Relaxed structures: Cs2Rh2NiS4

The outermost plane of S on both faces of a (110) film of Cs2Rh2NiS4 was replaced by O, Se or Te. The film has 27 atoms in its cell. They relaxed, at the in-plane lattice that an earlier step gave it.

A (110) film of Cs2Rh2NiS4, about 8 Å thick (on the ordered crystal's own axes), spin-polarized, relaxed in PBEsol:
27
Lattice="14.8109 0 0 0 5.8889 0 0 0 19.643" pbc="T T F"
S 5.866 3.156 6.678
S 8.945 3.156 6.678
Cs 2.611 4.625 7.148
Cs 12.2 4.625 7.148
Rh 0 1.532 7.394
Rh 7.405 1.697 7.525
Ni 7.405 4.413 7.558
S 5.912 0.035 8.058
S 8.899 0.035 8.058
S 1.503 1.62 8.966
S 13.307 1.62 8.966
Rh 0 0.055 9.822
Rh 7.405 0.055 9.822
Ni 0 2.999 9.822
Cs 4.932 2.999 9.822
Cs 9.879 2.999 9.822
S 1.503 4.379 10.677
S 13.307 4.379 10.677
S 5.912 0.075 11.586
S 8.899 0.075 11.586
Ni 7.405 1.586 12.085
Rh 7.405 4.301 12.118
Rh 0 4.467 12.249
Cs 2.611 1.373 12.495
Cs 12.2 1.373 12.495
S 5.866 2.842 12.965
S 8.945 2.842 12.965

A (110) film of Cs2Rh2NiS4, about 8 Å thick (on the ordered crystal's own axes), spin-polarized, relaxed in r2SCAN:
27
Lattice="14.8109 0 0 0 5.8889 0 0 0 19.643" pbc="T T F"
S 5.852 3.12 6.599
S 8.959 3.12 6.599
Cs 2.689 4.645 7.012
Cs 12.122 4.645 7.012
Rh 0 1.49 7.324
Rh 7.405 1.666 7.472
Ni 7.405 4.395 7.471
S 5.9 0.012 8.048
S 8.911 0.012 8.048
S 1.49 1.629 8.919
S 13.321 1.629 8.919
Rh 0 0.055 9.822
Rh 7.405 0.055 9.822
Ni 0 2.999 9.822
Cs 4.896 2.999 9.822
Cs 9.915 2.999 9.822
S 1.49 4.37 10.724
S 13.321 4.37 10.724
S 5.9 0.098 11.595
S 8.911 0.098 11.595
Ni 7.405 1.604 12.172
Rh 7.405 4.333 12.171
Rh 0 4.508 12.319
Cs 2.689 1.354 12.631
Cs 12.122 1.354 12.631
S 5.852 2.879 13.044
S 8.959 2.879 13.044

A (110) film of Cs2Rh2NiS4, about 8 Å thick (on the ordered crystal's own axes), with O for the outermost S, spin-polarized, relaxed in PBEsol:
27
Lattice="14.8109 0 0 0 5.8889 0 0 0 19.2834" pbc="T T F"
Cs 3.59 4.026 6.371
Cs 11.221 4.026 6.371
O 6.14 3.164 6.859
O 8.671 3.164 6.859
Rh 0 1.398 7.168
Rh 7.405 1.762 7.436
Ni 7.405 4.386 7.411
S 5.942 0.072 7.851
S 8.869 0.072 7.851
S 1.46 1.624 8.747
S 13.351 1.624 8.747
Rh 0 0.055 9.642
Rh 7.405 0.055 9.642
Ni 0 2.999 9.642
Cs 5.046 2.999 9.642
Cs 9.765 2.999 9.642
S 1.46 4.374 10.537
S 13.351 4.374 10.537
S 5.942 0.038 11.433
S 8.869 0.038 11.433
Rh 7.405 4.236 11.847
Ni 7.405 1.612 11.872
Rh 0 4.6 12.115
O 6.14 2.835 12.424
O 8.671 2.835 12.424
Cs 3.59 1.973 12.913
Cs 11.221 1.973 12.913

A (110) film of Cs2Rh2NiS4, about 8 Å thick (on the ordered crystal's own axes), with O for the outermost S, spin-polarized, relaxed in r2SCAN (doubtful):
27
Lattice="14.8109 0 0 0 5.8889 0 0 0 19.2834" pbc="T T F"
Cs 3.54 3.969 6.307
Cs 11.27 3.969 6.307
O 6.135 3.131 6.818
O 8.676 3.131 6.818
Rh 0 1.343 7.116
Ni 7.405 4.37 7.314
Rh 7.405 1.718 7.387
S 5.901 0.033 7.854
S 8.91 0.033 7.854
S 1.467 1.627 8.701
S 13.344 1.627 8.701
Rh 0 0.055 9.642
Rh 7.405 0.055 9.642
Ni 0 2.999 9.642
Cs 4.973 2.999 9.642
Cs 9.838 2.999 9.642
S 1.467 4.372 10.583
S 13.344 4.372 10.583
S 5.901 0.076 11.43
S 8.91 0.076 11.43
Rh 7.405 4.281 11.896
Ni 7.405 1.628 11.97
Rh 0 4.655 12.168
O 6.135 2.867 12.465
O 8.676 2.867 12.465
Cs 3.54 2.029 12.977
Cs 11.27 2.029 12.977

A (110) film of Cs2Rh2NiS4, about 8 Å thick (on the ordered crystal's own axes), with Se for the outermost S, spin-polarized, relaxed in PBEsol:
27
Lattice="14.8109 0 0 0 5.8889 0 0 0 19.2834" pbc="T T F"
Se 5.799 3.145 6.337
Se 9.012 3.145 6.337
Cs 2.524 4.652 6.971
Cs 12.287 4.652 6.971
Rh 0 1.54 7.216
Rh 7.405 1.638 7.33
Ni 7.405 4.439 7.362
S 5.896 0.02 7.892
S 8.915 0.02 7.892
S 1.504 1.623 8.791
S 13.307 1.623 8.791
Rh 0 0.055 9.642
Rh 7.405 0.055 9.642
Ni 0 2.999 9.642
Cs 4.929 2.999 9.642
Cs 9.882 2.999 9.642
S 1.504 4.376 10.492
S 13.307 4.376 10.492
S 5.896 0.09 11.392
S 8.915 0.09 11.392
Ni 7.405 1.559 11.921
Rh 7.405 4.36 11.954
Rh 0 4.458 12.068
Cs 2.524 1.347 12.312
Cs 12.287 1.347 12.312
Se 5.799 2.854 12.946
Se 9.012 2.854 12.946

A (110) film of Cs2Rh2NiS4, about 8 Å thick (on the ordered crystal's own axes), with Se for the outermost S, spin-polarized, relaxed in r2SCAN (doubtful):
27
Lattice="14.8109 0 0 0 5.8889 0 0 0 19.2834" pbc="T T F"
Se 5.822 2.986 6.141
Se 8.989 2.986 6.141
Cs 2.621 4.661 6.85
Cs 12.19 4.661 6.85
Ni 7.405 4.433 6.998
Rh 0 1.505 7.152
Rh 7.405 1.457 7.189
S 5.881 5.779 7.886
S 8.93 5.779 7.886
S 1.495 1.632 8.747
S 13.316 1.632 8.747
Rh 0 0.055 9.642
Rh 7.405 0.055 9.642
Ni 0 2.999 9.642
Cs 4.983 2.999 9.642
Cs 9.828 2.999 9.642
S 1.495 4.367 10.536
S 13.316 4.367 10.536
S 5.881 0.219 11.398
S 8.93 0.219 11.398
Rh 0 4.494 12.131
Rh 7.405 4.541 12.094
Ni 7.405 1.566 12.285
Cs 2.621 1.337 12.433
Cs 12.19 1.337 12.433
Se 5.822 3.013 13.142
Se 8.989 3.013 13.142

A (110) film of Cs2Rh2NiS4, about 8 Å thick (on the ordered crystal's own axes), with Te for the outermost S, spin-polarized, relaxed in PBEsol:
27
Lattice="14.8109 0 0 0 5.8889 0 0 0 19.2834" pbc="T T F"
Te 5.846 3.123 5.982
Te 8.964 3.123 5.982
Cs 2.375 4.655 7.005
Cs 12.436 4.655 7.005
Rh 0 1.566 7.244
Rh 7.405 1.529 7.293
Ni 7.405 4.524 7.302
S 5.851 0.004 7.927
S 8.96 0.004 7.927
S 1.527 1.622 8.81
S 13.284 1.622 8.81
Rh 0 0.055 9.642
Rh 7.405 0.055 9.642
Ni 0 2.999 9.642
Cs 4.968 2.999 9.642
Cs 9.843 2.999 9.642
S 1.527 4.376 10.474
S 13.284 4.376 10.474
S 5.851 0.106 11.356
S 8.96 0.106 11.356
Ni 7.405 1.474 11.982
Rh 0 4.432 12.039
Rh 7.405 4.47 11.991
Cs 2.375 1.344 12.278
Cs 12.436 1.344 12.278
Te 5.846 2.876 13.301
Te 8.964 2.876 13.301

A (110) film of Cs2Rh2NiS4, about 8 Å thick (on the ordered crystal's own axes), with Te for the outermost S, spin-polarized, relaxed in r2SCAN (doubtful):
27
Lattice="14.8109 0 0 0 5.8889 0 0 0 19.2834" pbc="T T F"
Te 5.857 2.998 5.782
Te 8.954 2.998 5.782
Cs 2.457 4.661 6.929
Cs 12.353 4.661 6.929
Ni 7.405 4.503 7.033
Rh 7.405 1.426 7.167
Rh 0 1.532 7.18
S 5.855 5.801 7.907
S 8.956 5.801 7.907
S 1.528 1.628 8.764
S 13.283 1.628 8.764
Rh 0 0.055 9.642
Rh 7.405 0.055 9.642
Ni 0 2.999 9.642
Cs 4.983 2.999 9.642
Cs 9.828 2.999 9.642
S 1.528 4.371 10.519
S 13.283 4.371 10.519
S 5.855 0.198 11.376
S 8.956 0.198 11.376
Rh 0 4.467 12.103
Rh 7.405 4.573 12.116
Ni 7.405 1.496 12.25
Cs 2.457 1.338 12.354
Cs 12.353 1.338 12.354
Te 5.857 3 13.502
Te 8.954 3 13.502
